Relaxed structures: SrScSi4

Films of SrScSi4 with (100) faces were cut to different thicknesses. Each has the bulk's composition, and bare surfaces. The in-plane lattice was held at the bulk's, and all atoms relaxed.

SrScSi4 (I-4m2), relaxed in r2SCAN (VASP):
{"group": "I-4m2", "cell": {"a": 4.272, "c": 13.239}, "sites": [["Sc", "2c", 0, 0.5, 0.25], ["Si", "4e", 0, 0, 0.409], ["Si", "4f", 0, 0.5, 0.6663], ["Sr", "2a", 0, 0, 0]]}

The (100) surface of SrScSi4 (I-4m2), 4.2 Å film, relaxed in r2SCAN (VASP):
12
Lattice="4.2718 0 0 0 13.2385 0 0 0 15.1081" pbc="T T F"
Si 0 8.84 6.032
Sr 2.136 6.59 6.074
Si 0 11.104 6.546
Si 2.136 1.314 6.791
Si 2.136 12.189 6.885
Sc 0 2.988 7.394
Sc 2.136 9.607 7.714
Si 0 5.57 8.223
Si 0 7.934 8.317
Si 2.136 4.485 8.562
Sr 0 13.209 9.034
Si 2.136 2.221 9.076

The (100) surface of SrScSi4 (I-4m2), 4.2 Å film, relaxed in PBEsol (GPAW):
12
Lattice="4.2207 0 0 0 13.2464 0 0 0 15.1081" pbc="T T F"
Si 0 8.823 6.043
Sr 2.11 6.6 6.09
Si 0 11.088 6.606
Si 2.11 1.327 6.776
Si 2.11 12.201 6.915
Sc 0 3.011 7.365
Sc 2.11 9.635 7.743
Si 0 5.578 8.193
Si 0 7.95 8.332
Si 2.11 4.465 8.502
Sr 0 13.223 9.018
Si 2.11 2.2 9.065

The (100) surface of SrScSi4 (I-4m2), 6.3 Å film, relaxed in r2SCAN (VASP):
18
Lattice="4.2718 0 0 0 13.2385 0 0 0 17.2162" pbc="T T F"
Si 2.136 1.312 6.391
Sr 2.136 6.617 6.378
Si 2.136 12.161 6.433
Si 0 8.798 6.479
Si 0 11.058 6.496
Sc 0 3.087 6.993
Sr 0 0.006 8.608
Si 2.136 2.153 8.608
Si 2.136 4.399 8.608
Si 0 5.479 8.608
Si 0 7.846 8.608
Sc 2.136 9.89 8.608
Sc 0 3.087 10.223
Si 0 8.798 10.737
Si 0 11.058 10.721
Si 2.136 1.312 10.826
Sr 2.136 6.617 10.838
Si 2.136 12.161 10.783

The (100) surface of SrScSi4 (I-4m2), 6.3 Å film, relaxed in PBEsol (GPAW):
18
Lattice="4.2207 0 0 0 13.2464 0 0 0 17.2162" pbc="T T F"
Si 2.11 1.319 6.386
Sr 2.11 6.603 6.413
Si 0 8.786 6.467
Si 2.11 12.173 6.453
Si 0 11.051 6.585
Sc 0 3.119 7.014
Sr 0 0.022 8.608
Si 2.11 2.137 8.608
Si 2.11 4.387 8.608
Si 0 5.487 8.608
Si 0 7.861 8.608
Sc 2.11 9.91 8.608
Sc 0 3.119 10.202
Si 0 11.051 10.631
Si 0 8.786 10.75
Si 2.11 1.319 10.83
Sr 2.11 6.603 10.803
Si 2.11 12.173 10.763

The (100) surface of SrScSi4 (I-4m2), 8.4 Å film, relaxed in r2SCAN (VASP):
24
Lattice="4.2718 0 0 0 13.2385 0 0 0 19.3243" pbc="T T F"
Sr 2.136 6.641 6.272
Si 0 8.838 6.291
Si 2.136 1.276 6.625
Si 0 11.083 6.573
Si 2.136 12.144 6.577
Sc 0 3.005 7.128
Si 0 5.459 8.417
Si 0 7.813 8.398
Si 2.136 4.419 8.534
Sr 0 -0.001 8.75
Sc 2.136 9.931 8.666
Si 2.136 2.206 8.832
Si 0 8.825 10.492
Sr 2.136 6.619 10.575
Sc 0 3.312 10.658
Si 0 11.038 10.791
Si 2.136 1.193 10.927
Si 2.136 12.078 10.908
Sc 2.136 9.624 12.196
Si 0 5.524 12.747
Si 0 7.895 12.699
Si 2.136 4.463 12.751
Si 2.136 2.218 13.033
Sr 0 0.022 13.052

The (100) surface of SrScSi4 (I-4m2), 8.4 Å film, relaxed in PBEsol (GPAW):
24
Lattice="4.2207 0 0 0 13.2464 0 0 0 19.3243" pbc="T T F"
Sr 2.11 6.623 6.317
Si 0 8.826 6.259
Si 2.11 1.277 6.64
Si 2.11 12.149 6.619
Si 0 11.053 6.711
Sc 0 3.027 7.162
Si 0 7.835 8.382
Si 2.11 4.418 8.536
Si 0 5.475 8.453
Sc 2.11 9.96 8.71
Sr 0 0.011 8.77
Si 2.11 2.2 8.841
Si 0 8.824 10.483
Sc 0 3.337 10.614
Sr 2.11 6.635 10.554
Si 0 11.041 10.788
Si 2.11 1.212 10.942
Si 2.11 12.099 10.871
Sc 2.11 9.65 12.163
Si 2.11 4.43 12.613
Si 0 5.526 12.706
Si 0 7.9 12.684
Sr 0 0 13.007
Si 2.11 2.203 13.065
